Relaxed structures: NbSe2Br2

In NbSe2Br2, every Se atom was replaced by S or Te. Each began in the structure of NbSe2Br2, and the atoms and the lattice relaxed within its symmetry.

NbSe2Br2 (P-1), relaxed in r2SCAN+D3(BJ) (our DFT code):
{"group": "P-1", "cell": {"a": 6.683, "b": 6.735, "c": 7.416, "alpha": 67.72, "beta": 67.91, "gamma": 60.3}, "sites": [["Br", "2i", 0.1711, 0.9783, 0.7713], ["Br", "2i", 0.4172, 0.8507, 0.2293], ["Nb", "2i", 0.1241, 0.2495, 0.0004], ["Se", "2i", 0.0796, 0.5913, 0.6728], ["Se", "2i", 0.2568, 0.4614, 0.1353]]}

NbSe2Br2 (P-1), relaxed in rVV10 (our DFT code):
{"group": "P-1", "cell": {"a": 6.749, "b": 6.829, "c": 7.408, "alpha": 67.23, "beta": 67.65, "gamma": 60.44}, "sites": [["Br", "2i", 0.1739, 0.9794, 0.7668], ["Br", "2i", 0.4164, 0.8479, 0.2345], ["Nb", "2i", 0.1236, 0.2496, 0.0007], ["Se", "2i", 0.0824, 0.5947, 0.6657], ["Se", "2i", 0.2591, 0.4598, 0.1373]]}

NbSe2Br2 (P-1), relaxed in r2SCAN+D3(BJ)-ATM (our DFT code):
{"group": "P-1", "cell": {"a": 6.695, "b": 6.742, "c": 7.475, "alpha": 67.77, "beta": 67.98, "gamma": 60.29}, "sites": [["Br", "2i", 0.17, 0.9785, 0.7731], ["Br", "2i", 0.4177, 0.8511, 0.2274], ["Nb", "2i", 0.1242, 0.2496, 0.0004], ["Se", "2i", 0.0788, 0.5911, 0.6755], ["Se", "2i", 0.2566, 0.4617, 0.1339]]}

NbSe2Br2 (P-1), relaxed in HSE06+D3(BJ) (our DFT code):
{"group": "P-1", "cell": {"a": 6.556, "b": 6.639, "c": 7.198, "alpha": 90.39, "beta": 112.25, "gamma": 119.58}, "sites": [["Br", "2i", 0.1527, 0.9782, 0.2335], ["Br", "2i", 0.2658, 0.8504, 0.7658], ["Nb", "2i", 0.3732, 0.2495, 0.9993], ["Se", "2i", 0.2792, 0.5396, 0.1385], ["Se", "2i", 0.3263, 0.4082, 0.6652]]}

NbSe2Br2 (P-1), relaxed in rev-vdW-DF2 (CP2K):
{"group": "P-1", "cell": {"a": 6.719, "b": 6.78, "c": 7.427, "alpha": 67.62, "beta": 68.13, "gamma": 60.35}, "sites": [["Br", "2i", 0.1713, 0.9785, 0.77], ["Br", "2i", 0.4182, 0.8494, 0.2309], ["Nb", "2i", 0.1242, 0.2488, 0.0005], ["Se", "2i", 0.0815, 0.5936, 0.6692], ["Se", "2i", 0.2598, 0.4604, 0.1362]]}

NbS2Br2 (P-1), relaxed in rVV10 (our DFT code):
{"group": "P-1", "cell": {"a": 6.648, "b": 6.655, "c": 7.247, "alpha": 89.67, "beta": 67.0, "gamma": 60.11}, "sites": [["Br", "2i", 0.1561, 0.8172, 0.76], ["Br", "2i", 0.251, 0.5837, 0.2404], ["Nb", "2i", 0.3728, 0.8761, 0.0013], ["S", "2i", 0.2992, 0.2408, 0.8634], ["S", "2i", 0.3497, 0.0613, 0.3179]]}

NbS2Br2 (P-1), relaxed in r2SCAN+D3(BJ)-ATM (our DFT code):
{"group": "P-1", "cell": {"a": 6.57, "b": 6.578, "c": 7.318, "alpha": 89.98, "beta": 67.51, "gamma": 60.49}, "sites": [["Br", "2i", 0.1506, 0.8219, 0.7665], ["Br", "2i", 0.257, 0.5818, 0.2335], ["Nb", "2i", 0.3734, 0.8755, 0.0008], ["S", "2i", 0.2992, 0.239, 0.867], ["S", "2i", 0.3546, 0.059, 0.3093]]}

NbS2Br2 (P-1), relaxed in HSE06+D3(BJ) (our DFT code):
{"group": "P-1", "cell": {"a": 6.475, "b": 6.48, "c": 7.075, "alpha": 89.77, "beta": 67.27, "gamma": 60.21}, "sites": [["Br", "2i", 0.1549, 0.8176, 0.7608], ["Br", "2i", 0.2525, 0.5834, 0.2393], ["Nb", "2i", 0.3728, 0.8759, 0.0012], ["S", "2i", 0.2974, 0.2421, 0.8627], ["S", "2i", 0.3513, 0.0609, 0.3181]]}

NbTe2Br2 (P-1), relaxed in rVV10 (our DFT code):
{"group": "P-1", "cell": {"a": 6.876, "b": 7.125, "c": 7.757, "alpha": 93.81, "beta": 109.88, "gamma": 118.84}, "sites": [["Br", "2i", 0.1478, 0.9934, 0.2168], ["Br", "2i", 0.2811, 0.8547, 0.781], ["Nb", "2i", 0.3731, 0.2481, 0.0002], ["Te", "2i", 0.27, 0.5507, 0.1524], ["Te", "2i", 0.2837, 0.3863, 0.6564]]}

NbTe2Br2 (P-1), relaxed in r2SCAN+D3(BJ)-ATM (our DFT code):
{"group": "P-1", "cell": {"a": 6.81, "b": 7.04, "c": 7.849, "alpha": 67.11, "beta": 70.31, "gamma": 61.1}, "sites": [["Br", "2i", 0.1512, 0.9939, 0.7889], ["Br", "2i", 0.4265, 0.8569, 0.2125], ["Nb", "2i", 0.1255, 0.248, 0.9998], ["Te", "2i", 0.0974, 0.6109, 0.6656], ["Te", "2i", 0.2797, 0.4518, 0.1454]]}

NbTe2Br2 (P-1), relaxed in HSE06+D3(BJ) (our DFT code):
{"group": "P-1", "cell": {"a": 6.648, "b": 6.908, "c": 7.462, "alpha": 93.42, "beta": 109.82, "gamma": 118.65}, "sites": [["Br", "2i", 0.1467, 0.9912, 0.2185], ["Br", "2i", 0.2837, 0.8587, 0.7792], ["Nb", "2i", 0.3733, 0.2484, 0.0004], ["Te", "2i", 0.2658, 0.5496, 0.1542], ["Te", "2i", 0.2875, 0.3901, 0.653]]}

NbTe2Br2 (P-1), relaxed in rev-vdW-DF2 (CP2K):
{"group": "P-1", "cell": {"a": 6.854, "b": 7.099, "c": 7.827, "alpha": 66.33, "beta": 70.82, "gamma": 61.2}, "sites": [["Br", "2i", 0.1509, 0.9972, 0.7876], ["Br", "2i", 0.4291, 0.8514, 0.2148], ["Nb", "2i", 0.1249, 0.2483, 0.0001], ["Te", "2i", 0.0977, 0.6197, 0.6596], ["Te", "2i", 0.2833, 0.4466, 0.1515]]}

NbTe2Br2 (P-1), held on the lattice of NbSe2Br2, relaxed in r2SCAN+D3(BJ) (our DFT code):
{"group": "P-1", "cell": {"a": 6.682, "b": 6.735, "c": 7.417, "alpha": 67.71, "beta": 67.88, "gamma": 60.31}, "sites": [["Br", "2i", 0.1685, 0.9857, 0.7707], ["Br", "2i", 0.417, 0.8614, 0.2275], ["Nb", "2i", 0.1257, 0.246, 0.9994], ["Te", "2i", 0.1138, 0.6037, 0.6429], ["Te", "2i", 0.2802, 0.4553, 0.1542]]}

NbTe2Br2 (P-1), held on the lattice of NbSe2Br2, relaxed in rVV10 (our DFT code):
{"group": "P-1", "cell": {"a": 6.749, "b": 6.829, "c": 7.408, "alpha": 67.23, "beta": 67.64, "gamma": 60.44}, "sites": [["Br", "2i", 0.1702, 0.9874, 0.7665], ["Br", "2i", 0.4177, 0.8604, 0.2312], ["Nb", "2i", 0.1247, 0.246, 0.9997], ["Te", "2i", 0.1186, 0.6064, 0.6375], ["Te", "2i", 0.2818, 0.4523, 0.1588]]}

NbTe2Br2 (P-1), held on the lattice of NbSe2Br2, relaxed in r2SCAN+D3(BJ)-ATM (our DFT code):
{"group": "P-1", "cell": {"a": 6.695, "b": 6.742, "c": 7.474, "alpha": 67.78, "beta": 67.97, "gamma": 60.29}, "sites": [["Br", "2i", 0.1677, 0.9855, 0.7724], ["Br", "2i", 0.417, 0.8613, 0.226], ["Nb", "2i", 0.1258, 0.2461, 0.9994], ["Te", "2i", 0.1129, 0.6034, 0.645], ["Te", "2i", 0.2797, 0.4558, 0.153]]}

NbTe2Br2 (P-1), held on the lattice of NbSe2Br2, relaxed in HSE06+D3(BJ) (our DFT code):
{"group": "P-1", "cell": {"a": 6.555, "b": 6.639, "c": 7.198, "alpha": 90.38, "beta": 112.24, "gamma": 119.57}, "sites": [["Br", "2i", 0.1559, 0.9858, 0.2336], ["Br", "2i", 0.2793, 0.8625, 0.7688], ["Nb", "2i", 0.3709, 0.246, 0.0006], ["Te", "2i", 0.2629, 0.5468, 0.1585], ["Te", "2i", 0.2791, 0.3961, 0.6365]]}
